Monoclinic Mn2P2As3BrCl2 from first principles

Mn2P2As3BrCl2 was derived from Mn2P2As3Cl3 (Cm; itself made from MnPS3 by substitution) by replacing 33.3% of the Cl by Br in an ordered pattern.

How was it computed?
rev-vdW-DF2: plane-wave DFT (VASP), gave the structure
r2SCAN+rVV10: meta-GGA DFT (VASP), at the rev-vdW-DF2 geometry

Computing times, on virtual CPUs of a shared server
Method | k-points | One run
rev-vdW-DF2 (VASP) | 6×6×6 | 2.6 min on 12 CPUs
r2SCAN+rVV10 (VASP) | 6×6×6 | 4.4 min on 12 CPUs
HSE06 (VASP) | 3×3×3 | 7.2 min on 16 CPUs
One run is the wall time to compute the 10-atom cell from scratch, at fixed geometry with those k-points, plus any analysis of its bands, orbitals and charges, which differs between methods.

The density of states is a broadened average over interpolated bands, and can be 20% or more from the value at the Fermi level itself. The formation energy's elemental references include the Br2 molecule, antiferromagnetic fcc Mn and orthorhombic P. The spins were started parallel, and another order may lie lower.

What does the calculation predict?
Method | Formation energy (eV/atom) | Spin moment per atom (μB) | Volume per atom (Å³) | Density of states within 0.4 eV of E_F (states/eV per atom)
rev-vdW-DF2 | −0.285 | 0.87 | 21.63 | 0.24
r2SCAN+rVV10 | n/a | 0.89 | n/a | 0.15

It has no band gap in rev-vdW-DF2, and the states at the Fermi level are mainly Mn d and As p.

Where are the atoms?
The crystal is monoclinic (Cm). Its primitive cell in JSON:
{"lattice_angstrom": [[3.334, -5.8049, 0.5672], [3.2905, 5.7785, 0.5506], [-0.93, -0.0046, 5.4801]], "species": ["P", "P", "Br", "Cl", "Cl", "Mn", "Mn", "As", "As", "As"], "fractional": [[0.0, 0.9991, 0.0458], [0.0, 0.0051, 0.5379], [0.0, 0.5489, 0.7824], [0.4512, 0.4487, 0.8088], [0.5488, 0.9975, 0.8088], [0.3401, 0.6681, 0.0765], [0.6599, 0.328, 0.0765], [0.293, 0.9988, 0.2905], [0.707, 0.7058, 0.2905], [0.0, 0.2998, 0.2825]]}